Relaxed structures: ScNb2B6

Films of ScNb2B6 with (10-10) faces were cut to different thicknesses. Each has the bulk's composition, and bare surfaces. Indices refer to the conventional cell of the ordered crystal (P6/mmm). On the hexagonal axes of the simpler crystal in which Sc and Nb aren't told apart, (10-10) is of the type {11-20}. The in-plane lattice was held at the bulk's, and all atoms relaxed.

ScNb2B6 (P6/mmm), relaxed in PBEsol:
{"group": "P6/mmm", "cell": {"a": 5.357, "c": 3.329}, "sites": [["B", "6k", 0, 0.3336, 0.5], ["Nb", "2c", "1/3", "2/3", 0], ["Sc", "1a", 0, 0, 0]]}

ScNb2B6 (P6/mmm), relaxed in r2SCAN+D3(BJ):
{"group": "P6/mmm", "cell": {"a": 5.351, "c": 3.351}, "sites": [["B", "6k", 0, 0.3336, 0.5], ["Nb", "2c", "1/3", "2/3", 0], ["Sc", "1a", 0, 0, 0]]}

The (10-10) surface of ScNb2B6 (P6/mmm), 4.6 Å film, relaxed in r2SCAN:
9
Lattice="5.3722 0 0 0 3.3686 0 0 0 16.0957" pbc="T T F"
Nb 0 0 6.523
B 1.805 1.684 6.544
B 3.567 1.684 6.544
Sc 2.686 0 8.048
B 0.876 1.684 8.048
B 4.496 1.684 8.048
Nb 0 0 9.573
B 1.805 1.684 9.551
B 3.567 1.684 9.551

The (10-10) surface of ScNb2B6 (P6/mmm), 4.6 Å film, relaxed in PBEsol:
9
Lattice="5.3569 0 0 0 3.3294 0 0 0 16.0957" pbc="T T F"
Nb 0 0 6.535
B 1.799 1.665 6.55
B 3.558 1.665 6.55
Sc 2.678 0 8.048
B 0.874 1.665 8.048
B 4.483 1.665 8.048
B 1.799 1.665 9.546
B 3.558 1.665 9.546
Nb 0 0 9.561

The (10-10) surface of ScNb2B6 (P6/mmm), 4.6 Å film, relaxed in r2SCAN+D3(BJ):
9
Lattice="5.3517 0 0 0 3.3507 0 0 0 16.0957" pbc="T T F"
Nb 0 0 6.515
B 1.796 1.675 6.541
B 3.555 1.675 6.541
Sc 2.676 0 8.048
B 0.874 1.675 8.048
B 4.478 1.675 8.048
Nb 0 0 9.58
B 1.796 1.675 9.555
B 3.555 1.675 9.555

The (10-10) surface of ScNb2B6 (P6/mmm), 9.3 Å film, relaxed in r2SCAN:
18
Lattice="5.3722 0 0 0 3.3686 0 0 0 20.7349" pbc="T T F"
Nb 0 0 6.534
B 1.801 1.684 6.504
B 3.571 1.684 6.504
Sc 2.686 0 7.988
B 0.89 1.684 8.02
B 4.483 1.684 8.02
Nb 0 0 9.601
B 1.785 1.684 9.586
B 3.588 1.684 9.586
Nb 2.686 0 11.134
B 0.902 1.684 11.149
B 4.471 1.684 11.149
Sc 0 0 12.747
B 1.796 1.684 12.715
B 3.576 1.684 12.715
Nb 2.686 0 14.201
B 0.885 1.684 14.231
B 4.487 1.684 14.231

The (10-10) surface of ScNb2B6 (P6/mmm), 9.3 Å film, relaxed in PBEsol:
18
Lattice="5.3569 0 0 0 3.3294 0 0 0 20.7349" pbc="T T F"
B 1.796 1.665 6.519
B 3.561 1.665 6.519
Nb 0 0 6.552
Sc 2.678 0 8.003
B 0.887 1.665 8.027
B 4.47 1.665 8.027
Nb 0 0 9.603
B 1.779 1.665 9.588
B 3.578 1.665 9.588
Nb 2.678 0 11.132
B 0.899 1.665 11.147
B 4.458 1.665 11.147
Sc 0 0 12.732
B 1.791 1.665 12.708
B 3.566 1.665 12.708
Nb 2.678 0 14.183
B 0.883 1.665 14.216
B 4.474 1.665 14.216

The (10-10) surface of ScNb2B6 (P6/mmm), 9.3 Å film, relaxed in r2SCAN+D3(BJ):
18
Lattice="5.3517 0 0 0 3.3507 0 0 0 20.7349" pbc="T T F"
Nb 0 0 6.536
B 1.793 1.675 6.509
B 3.559 1.675 6.509
Sc 2.676 0 7.995
B 0.887 1.675 8.025
B 4.465 1.675 8.025
Nb 0 0 9.603
B 1.778 1.675 9.587
B 3.574 1.675 9.587
Nb 2.676 0 11.132
B 0.898 1.675 11.148
B 4.454 1.675 11.148
Sc 0 0 12.739
B 1.789 1.675 12.71
B 3.562 1.675 12.71
Nb 2.676 0 14.199
B 0.883 1.675 14.226
B 4.469 1.675 14.226

The (10-10) surface of ScNb2B6 (P6/mmm), 13.9 Å film, relaxed in r2SCAN:
27
Lattice="5.3722 0 0 0 3.3686 0 0 0 25.3742" pbc="T T F"
Nb 0 0 6.521
B 1.8 1.684 6.49
B 3.572 1.684 6.49
Sc 2.686 0 7.984
B 0.891 1.684 8.008
B 4.481 1.684 8.008
Nb 0 0 9.594
B 1.788 1.684 9.577
B 3.584 1.684 9.577
Nb 2.686 0 11.143
B 0.897 1.684 11.132
B 4.475 1.684 11.132
Sc 0 0 12.687
B 1.792 1.684 12.687
B 3.58 1.684 12.687
Nb 2.686 0 14.231
B 0.897 1.684 14.242
B 4.475 1.684 14.242
Nb 0 0 15.78
B 1.788 1.684 15.797
B 3.584 1.684 15.797
Sc 2.686 0 17.39
B 0.891 1.684 17.366
B 4.481 1.684 17.366
Nb 0 0 18.853
B 1.8 1.684 18.884
B 3.572 1.684 18.884

The (10-10) surface of ScNb2B6 (P6/mmm), 13.9 Å film, relaxed in PBEsol:
27
Lattice="5.3569 0 0 0 3.3294 0 0 0 25.3742" pbc="T T F"
Nb 0 0 6.546
B 1.795 1.665 6.512
B 3.562 1.665 6.512
Sc 2.678 0 8.007
B 0.889 1.665 8.023
B 4.468 1.665 8.023
Nb 0 0 9.603
B 1.782 1.665 9.586
B 3.575 1.665 9.586
Nb 2.678 0 11.147
B 0.894 1.665 11.137
B 4.463 1.665 11.137
Sc 0 0 12.687
B 1.787 1.665 12.687
B 3.57 1.665 12.687
Nb 2.678 0 14.227
B 0.894 1.665 14.237
B 4.463 1.665 14.237
Nb 0 0 15.771
B 1.782 1.665 15.788
B 3.575 1.665 15.788
Sc 2.678 0 17.368
B 0.889 1.665 17.351
B 4.468 1.665 17.351
Nb 0 0 18.828
B 1.795 1.665 18.862
B 3.562 1.665 18.862

The (10-10) surface of ScNb2B6 (P6/mmm), 13.9 Å film, relaxed in r2SCAN+D3(BJ):
27
Lattice="5.3517 0 0 0 3.3507 0 0 0 25.3742" pbc="T T F"
Nb 0 0 6.533
B 1.793 1.675 6.503
B 3.559 1.675 6.503
Sc 2.676 0 8
B 0.888 1.675 8.022
B 4.464 1.675 8.022
Nb 0 0 9.604
B 1.781 1.675 9.586
B 3.57 1.675 9.586
Nb 2.676 0 11.149
B 0.893 1.675 11.137
B 4.458 1.675 11.137
Sc 0 0 12.687
B 1.785 1.675 12.687
B 3.567 1.675 12.687
Nb 2.676 0 14.225
B 0.893 1.675 14.237
B 4.458 1.675 14.237
Nb 0 0 15.77
B 1.781 1.675 15.788
B 3.57 1.675 15.788
Sc 2.676 0 17.374
B 0.888 1.675 17.352
B 4.464 1.675 17.352
Nb 0 0 18.841
B 1.793 1.675 18.871
B 3.559 1.675 18.871

The (10-10) surface of ScNb2B6 (P6/mmm), 18.6 Å film, relaxed in r2SCAN:
36
Lattice="5.3722 0 0 0 3.3686 0 0 0 30.0134" pbc="T T F"
Nb 0 0 6.515
B 1.8 1.684 6.479
B 3.572 1.684 6.479
Sc 2.686 0 7.972
B 0.891 1.684 7.997
B 4.481 1.684 7.997
Nb 0 0 9.585
B 1.789 1.684 9.564
B 3.583 1.684 9.564
Nb 2.686 0 11.129
B 0.898 1.684 11.122
B 4.475 1.684 11.122
Sc 0 0 12.682
B 1.793 1.684 12.676
B 3.579 1.684 12.676
Nb 2.686 0 14.227
B 0.895 1.684 14.232
B 4.477 1.684 14.232
Nb 0 0 15.787
B 1.791 1.684 15.781
B 3.581 1.684 15.781
Sc 2.686 0 17.331
B 0.893 1.684 17.338
B 4.479 1.684 17.338
Nb 0 0 18.885
B 1.788 1.684 18.891
B 3.584 1.684 18.891
Nb 2.686 0 20.428
B 0.897 1.684 20.449
B 4.475 1.684 20.449
Sc 0 0 22.041
B 1.795 1.684 22.016
B 3.577 1.684 22.016
Nb 2.686 0 23.498
B 0.886 1.684 23.534
B 4.486 1.684 23.534

The (10-10) surface of ScNb2B6 (P6/mmm), 18.6 Å film, relaxed in PBEsol:
36
Lattice="5.3569 0 0 0 3.3294 0 0 0 30.0134" pbc="T T F"
Nb 0 0 6.547
B 1.796 1.665 6.508
B 3.561 1.665 6.508
Sc 2.678 0 8.003
B 0.888 1.665 8.019
B 4.469 1.665 8.019
Nb 0 0 9.601
B 1.783 1.665 9.581
B 3.574 1.665 9.581
Nb 2.678 0 11.141
B 0.895 1.665 11.134
B 4.462 1.665 11.134
Sc 0 0 12.69
B 1.788 1.665 12.683
B 3.569 1.665 12.683
Nb 2.678 0 14.229
B 0.892 1.665 14.234
B 4.465 1.665 14.234
Nb 0 0 15.785
B 1.786 1.665 15.779
B 3.571 1.665 15.779
Sc 2.678 0 17.323
B 0.891 1.665 17.331
B 4.466 1.665 17.331
Nb 0 0 18.873
B 1.784 1.665 18.88
B 3.573 1.665 18.88
Nb 2.678 0 20.412
B 0.895 1.665 20.433
B 4.462 1.665 20.433
Sc 0 0 22.01
B 1.79 1.665 21.994
B 3.567 1.665 21.994
Nb 2.678 0 23.466
B 0.883 1.665 23.505
B 4.474 1.665 23.505

The (10-10) surface of ScNb2B6 (P6/mmm), 18.6 Å film, relaxed in r2SCAN+D3(BJ):
36
Lattice="5.3517 0 0 0 3.3507 0 0 0 30.0134" pbc="T T F"
Nb 0 0 6.536
B 1.793 1.675 6.501
B 3.559 1.675 6.501
Sc 2.676 0 7.997
B 0.888 1.675 8.019
B 4.464 1.675 8.019
Nb 0 0 9.604
B 1.782 1.675 9.582
B 3.57 1.675 9.582
Nb 2.676 0 11.143
B 0.894 1.675 11.136
B 4.458 1.675 11.136
Sc 0 0 12.691
B 1.786 1.675 12.684
B 3.566 1.675 12.684
Nb 2.676 0 14.23
B 0.891 1.675 14.234
B 4.46 1.675 14.234
Nb 0 0 15.784
B 1.784 1.675 15.779
B 3.567 1.675 15.779
Sc 2.676 0 17.322
B 0.89 1.675 17.329
B 4.462 1.675 17.329
Nb 0 0 18.87
B 1.782 1.675 18.877
B 3.57 1.675 18.877
Nb 2.676 0 20.409
B 0.894 1.675 20.431
B 4.458 1.675 20.431
Sc 0 0 22.016
B 1.788 1.675 21.994
B 3.564 1.675 21.994
Nb 2.676 0 23.478
B 0.883 1.675 23.513
B 4.469 1.675 23.513
